Computed properties of HfNb2Mo (Immm)

The starting structure is a calculated one from the Alexandria database (agm005712824).

r2SCAN: meta-GGA DFT, gave the structure
PBEsol: plane-wave DFT, relaxed for itself

Computing times, on virtual CPUs of a shared AMD EPYC server
Method | k-points | One run
r2SCAN | 13×13×13 | 2 min on 1 CPU
PBEsol | 13×13×13 | 77 s on 1 CPU
r2SCAN+SOC | 13×13×13 | 2.7 min on 2 CPUs
HSE06 | 11×11×11 | 38 s on 12 CPUs
HSE12s | 11×11×11 | 76 s on 12 CPUs
PBEsol+DMFT (w2dynamics) | 10×10×10 | not given
One run is the wall time to compute the 4-atom cell from scratch, at fixed geometry with those k-points, plus any analysis of its bands, orbitals and charges, which differs between methods. DMFT's k-points and times are for primitive cells, which can have fewer atoms, and one run covers its bands and all the iterations of its loop.

The plasma energy is the unscreened one, from the bands' slopes on the Fermi surface, which was sampled on a fine grid of its own, and not on the k-mesh. It is not the plasmon's energy, which is shifted by transitions between bands. Among metals that have been measured, Drude fits to optical data mostly come within 10% of such values for simple and noble metals. They are up to about 40% lower for transition metals and their compounds, and lower still for strongly correlated ones. The mean over directions is a root mean square. Spin-orbit coupling can matter with Hf: in tests on metals with 5d elements, it lowered the plasma energy by 5% typically and 17% at most. The resistivity is only the part that phonons cause in a perfect, ordered crystal, by the Boltzmann equation with harmonic phonons and no thermal expansion. In tests, half of 74 compounds measured 1.1 to 2 times r2SCAN's value, or 1.2 to 2.1 times PBEsol's, in part from their defects. A quarter measured more, carbides often several times as much, and a few about a third less than was computed. Spin-orbit coupling is left out, and can matter with Hf: in tests with Ta, W, Re, Ir and Pt, leaving it out put the resistivity 4 to 36% low. The mean over directions is the inverse of the mean conductivity, and is near a polycrystal's value.

The crystal is orthorhombic (Immm). Its primitive cell in extended XYZ format, in Å:
4
Lattice="-3.2887 0 0 0 4.7214 0 1.6444 -2.3607 -4.6976" pbc="T T T"
Nb 0 2.361 -2.182
Nb -1.644 0 -2.516
Mo -1.644 2.361 0
Hf 0 0 0

Formation energy (eV/atom): r2SCAN gives −0.057, PBEsol gives −0.056
Volume per atom (Å³): r2SCAN gives 18.24, PBEsol gives 17.71
Resistivity from phonons at 300 K (mean over directions), in μΩ cm: r2SCAN gives 22.2, PBEsol gives 19.2
Drude plasma energy (mean over directions), in eV: r2SCAN gives 6.02, PBEsol gives 6.25

It has no band gap in r2SCAN, and the states at the Fermi level are mainly Nb d and Mo d. It has none in HSE06 or HSE12s either. Dynamical mean-field theory (PBEsol+DMFT in w2dynamics; U = 3.2 eV and J = 0.53 eV on Mo d; U = 3 eV and J = 0.48 eV on Nb d) describes the paramagnet at 600 K. Such results depend on U and J. The paramagnet is a Fermi liquid. It has a mass enhancement of 1.1 and no large unscreened d moment.

At 0 K, r2SCAN finds no imaginary vibration in a supercell of 256 atoms.